Tetragonal BaMn2PSb from first principles

This crystal was derived from BaMn2PAs (I4mm) by replacing As by Sb.

VASP relaxed the cell in PBEsol, with PBE PAW potentials (P, Mn_pv, Sb, Ba_sv_GW), a 520 eV cutoff, Gaussian smearing of 0.1 eV. A copy was also relaxed with the machine-learned potential MACE-MPA-0.

Computing times, on virtual CPUs of a shared Intel Xeon server
Method | k-points | One run
PBEsol (VASP) | 10×10×10 | not given
r2SCAN (GPAW) | 10×10×10 | 21 min on 8 CPUs
MACE-MPA-0 | n/a | under 1 s on 1 CPU
PBEsol+DMFT (w2dynamics) | 10×10×10 | not given
One run is the wall time to compute the 5-atom cell from scratch, at fixed geometry with those k-points, plus any analysis of its bands, orbitals and charges, which differs between methods. DMFT's k-points and times are for primitive cells, which can have fewer atoms, and one run covers its bands and all the iterations of its loop.

The formation energy's elemental references include antiferromagnetic fcc Mn and orthorhombic P. The anisotropy is the energy with the spins across an axis, as a mean over such directions, less that with them along it. Here that axis is the crystal's main axis of symmetry. It is the spin-orbit part alone, with no dipolar or shape energy, for a perfectly ordered crystal at 0 K, from the magnetic force theorem on a finer k-mesh than the one listed (in the first method, 17×17×17). In tests on 17 metals, PBEsol gave the measured sign for 16, but came within a factor of two for only 10. Bulk BaMn2PSb was computed with parallel spins. At its relaxed geometry under PBEsol, the lower of two antiparallel starts ends within 15 meV per magnetic atom, so the true order is left open.

data_BaMn2PSb
_symmetry_space_group_name_H-M 'I4mm'
_symmetry_Int_Tables_number 107
_cell_length_a 3.862
_cell_length_b 3.862
_cell_length_c 13.719
_cell_angle_alpha 90
_cell_angle_beta 90
_cell_angle_gamma 90
loop_
_atom_site_label
_atom_site_fract_x
_atom_site_fract_y
_atom_site_fract_z
P1 0 0 0.3542
Mn1 0 0.5 0.2696
Sb1 0 0 0.6474
Ba1 0 0 0.9866

Property | Method and value
Formation energy (eV/atom) | PBEsol gives −0.541, MACE-MPA-0 gives −0.515
Spin moment per atom (μB) | PBEsol gives 0.68
Volume per atom (Å³) | PBEsol gives 20.46, MACE-MPA-0 gives 21.26
Magnetocrystalline anisotropy (positive for an easy axis), in meV/atom | PBEsol gives 0.179

It has no band gap in PBEsol, and the states at the Fermi level are mainly Mn d. r2SCAN in the program GPAW disagrees on the spin moment per atom, giving 0.88 μB. The hybrid HSE06 in the program VASP has no result, as it failed a test of convergence. Dynamical mean-field theory (PBEsol+DMFT in w2dynamics; U = 6 eV and J = 0.76 eV on Mn d; a static U of 2 eV on P p and 2 eV on Sb p) describes the paramagnet at 600 K. Such results depend on U and J, and some true Mott insulators stay metals. The paramagnet is a bad metal, in which d electrons of Mn scatter too strongly to form quasiparticles, so it has no mass enhancement. It has unscreened d moments of up to 2.2 μB.

At 0 K, MACE-MPA-0 finds no imaginary vibration in a supercell of 20 atoms.